Relaxed structures: TiTaNbC3

One point defect at a time was put into TiTaNbC3: Ti vacancy; Nb-on-Ti antisite; Ti-on-Nb antisite. The perfect cell has 24 atoms. Its lattice was held, and the atoms relaxed.

A neutral Ti vacancy in TiTaNbC3 (P3m1), 24-atom cell, relaxed in PBE (GPAW):
{"group": "P3m1", "cell": {"a": 6.28, "c": 7.663}, "sites": [["C", "1a", 0, 0, 0.8326], ["C", "1b", "1/3", "2/3", 0.4949], ["C", "1c", "2/3", "1/3", 0.174], ["C", "3d", 0.0005, 0.5003, 0.8326], ["C", "3d", 0.17, 0.34, 0.1657], ["C", "3d", 0.3401, 0.17, 0.5026], ["Nb", "1b", "1/3", "2/3", 0.9962], ["Nb", "3d", 0.3281, 0.164, 0.0128], ["Ta", "1c", "2/3", "1/3", 0.6702], ["Ta", "3d", 0.164, 0.3281, 0.654], ["Ti", "3d", 0.5001, 0.0002, 0.3322]]}

A neutral Nb-on-Ti antisite in TiTaNbC3 (P3m1), 24-atom cell, relaxed in PBE (GPAW):
{"group": "P3m1", "cell": {"a": 6.28, "c": 7.663}, "sites": [["C", "1a", 0, 0, 0.8319], ["C", "1b", "1/3", "2/3", 0.4969], ["C", "1c", "2/3", "1/3", 0.1717], ["C", "3d", 0, 0.5, 0.8321], ["C", "3d", 0.1682, 0.3363, 0.1704], ["C", "3d", 0.3359, 0.168, 0.4978], ["Nb", "1a", 0, 0, 0.3317], ["Nb", "1b", "1/3", "2/3", 0.0055], ["Nb", "3d", 0.3345, 0.1673, 0.0021], ["Ta", "1c", "2/3", "1/3", 0.6623], ["Ta", "3d", 0.1672, 0.3344, 0.6653], ["Ti", "3d", 0.5001, 0.0003, 0.3321]]}

A neutral Ti-on-Nb antisite in TiTaNbC3 (P3m1), 24-atom cell, relaxed in PBE (GPAW):
{"group": "P3m1", "cell": {"a": 6.28, "c": 7.663}, "sites": [["C", "1a", 0, 0, 0.8322], ["C", "1b", "1/3", "2/3", 0.4971], ["C", "1c", "2/3", "1/3", 0.1719], ["C", "3d", 0.0027, 0.5014, 0.8335], ["C", "3d", 0.1679, 0.3358, 0.1697], ["C", "3d", 0.3332, 0.1666, 0.4969], ["Nb", "3d", 0.3329, 0.1664, 0.0043], ["Ta", "1c", "2/3", "1/3", 0.6623], ["Ta", "3d", 0.1671, 0.3342, 0.6648], ["Ti", "1a", 0, 0, 0.3342], ["Ti", "1b", "1/3", "2/3", 0.0036], ["Ti", "3d", 0.0008, 0.5004, 0.3303]]}
